Relaxed structures: Ge2N2O

Biaxial strain was applied to Ge2N2O in the (100) plane. Positive strain is tensile. Indices refer to the conventional cell of the ordered crystal (Imm2). The atoms and the rest of the lattice relaxed, so that the only stress is the imposed one.

Ge2N2O (Imm2), relaxed in PBEsol (VASP):
{"group": "Imm2", "cell": {"a": 3.07, "b": 9.232, "c": 4.878}, "sites": [["Ge", "4d", 0, 0.3246, 0.2503], ["N", "4d", 0, 0.2044, 0.9473], ["O", "2b", 0, 0.5, 0.1053]]}

Ge2N2O (Imm2), relaxed in r2SCAN+rVV10 (VASP):
{"group": "Imm2", "cell": {"a": 3.065, "b": 9.184, "c": 4.83}, "sites": [["Ge", "4d", 0, 0.3253, 0.2503], ["N", "4d", 0, 0.2012, 0.9503], ["O", "2b", 0, 0.5, 0.0992]]}

Ge2N2O (Imm2), relaxed in LDA (CP2K):
{"group": "Imm2", "cell": {"a": 3.027, "b": 9.109, "c": 4.809}, "sites": [["Ge", "4d", 0, 0.3249, 0.7497], ["N", "4d", 0, 0.2051, 0.0534], ["O", "2b", 0, 0.5, 0.8934]]}

Ge2N2O (Imm2), -1% biaxial strain in the (100) plane, relaxed in PBEsol (VASP):
{"group": "Imm2", "cell": {"a": 3.074, "b": 9.139, "c": 4.83}, "sites": [["Ge", "4d", 0, 0.3251, 0.2511], ["N", "4d", 0, 0.2005, 0.951], ["O", "2b", 0, 0.5, 0.0962]]}

Ge2N2O (Imm2), -1% biaxial strain in the (100) plane, relaxed in r2SCAN+rVV10 (VASP):
{"group": "Imm2", "cell": {"a": 3.069, "b": 9.092, "c": 4.781}, "sites": [["Ge", "4d", 0, 0.3257, 0.2511], ["N", "4d", 0, 0.1975, 0.9538], ["O", "2b", 0, 0.5, 0.0907]]}

Ge2N2O (Imm2), -1% biaxial strain in the (100) plane, relaxed in LDA (CP2K):
{"group": "Imm2", "cell": {"a": 3.031, "b": 9.018, "c": 4.762}, "sites": [["Ge", "4d", 0, 0.3255, 0.2512], ["N", "4d", 0, 0.2014, 0.9502], ["O", "2b", 0, 0.5, 0.0978]]}

Ge2N2O (Imm2), +1% biaxial strain in the (100) plane, relaxed in PBEsol (VASP):
{"group": "Imm2", "cell": {"a": 3.066, "b": 9.324, "c": 4.927}, "sites": [["Ge", "4d", 0, 0.324, 0.7506], ["N", "4d", 0, 0.2083, 0.0565], ["O", "2b", 0, 0.5, 0.8851]]}

Ge2N2O (Imm2), +1% biaxial strain in the (100) plane, relaxed in r2SCAN+rVV10 (VASP):
{"group": "Imm2", "cell": {"a": 3.061, "b": 9.276, "c": 4.878}, "sites": [["Ge", "4d", 0, 0.3248, 0.7505], ["N", "4d", 0, 0.205, 0.0534], ["O", "2b", 0, 0.5, 0.8917]]}

Ge2N2O (Imm2), +1% biaxial strain in the (100) plane, relaxed in LDA (CP2K):
{"group": "Imm2", "cell": {"a": 3.023, "b": 9.2, "c": 4.859}, "sites": [["Ge", "4d", 0, 0.3243, 0.2495], ["N", "4d", 0, 0.209, 0.9428], ["O", "2b", 0, 0.5, 0.1159]]}

Ge2N2O (Imm2), +2% biaxial strain in the (100) plane, relaxed in PBEsol (VASP):
{"group": "Imm2", "cell": {"a": 3.062, "b": 9.416, "c": 4.976}, "sites": [["Ge", "4d", 0, 0.3234, 0.2484], ["N", "4d", 0, 0.2124, 0.9394], ["O", "2b", 0, 0.5, 0.1248]]}

Ge2N2O (Imm2), +2% biaxial strain in the (100) plane, relaxed in r2SCAN+rVV10 (VASP):
{"group": "Imm2", "cell": {"a": 3.058, "b": 9.368, "c": 4.926}, "sites": [["Ge", "4d", 0, 0.3241, 0.2486], ["N", "4d", 0, 0.2091, 0.9425], ["O", "2b", 0, 0.5, 0.1185]]}

Ge2N2O (Imm2), +2% biaxial strain in the (100) plane, relaxed in LDA (CP2K):
{"group": "Imm2", "cell": {"a": 3.019, "b": 9.292, "c": 4.907}, "sites": [["Ge", "4d", 0, 0.3237, 0.7514], ["N", "4d", 0, 0.2128, 0.061], ["O", "2b", 0, 0.5, 0.8746]]}

Ge2N2O (Imm2), +2% biaxial strain in the (100) plane, other dimensions held, relaxed in PBEsol (VASP):
{"group": "Imm2", "cell": {"a": 3.07, "b": 9.416, "c": 4.976}, "sites": [["Ge", "4d", 0, 0.3232, 0.2485], ["N", "4d", 0, 0.2126, 0.9389], ["O", "2b", 0, 0.5, 0.1257]]}

Ge2N2O (Imm2), +2% biaxial strain in the (100) plane, other dimensions held, relaxed in r2SCAN+rVV10 (VASP):
{"group": "Imm2", "cell": {"a": 3.065, "b": 9.368, "c": 4.926}, "sites": [["Ge", "4d", 0, 0.3239, 0.2487], ["N", "4d", 0, 0.2093, 0.942], ["O", "2b", 0, 0.5, 0.1192]]}

Ge2N2O (Imm2), +2% biaxial strain in the (100) plane, other dimensions held, relaxed in LDA (CP2K):
{"group": "Imm2", "cell": {"a": 3.027, "b": 9.292, "c": 4.907}, "sites": [["Ge", "4d", 0, 0.3236, 0.7513], ["N", "4d", 0, 0.2131, 0.0615], ["O", "2b", 0, 0.5, 0.8738]]}
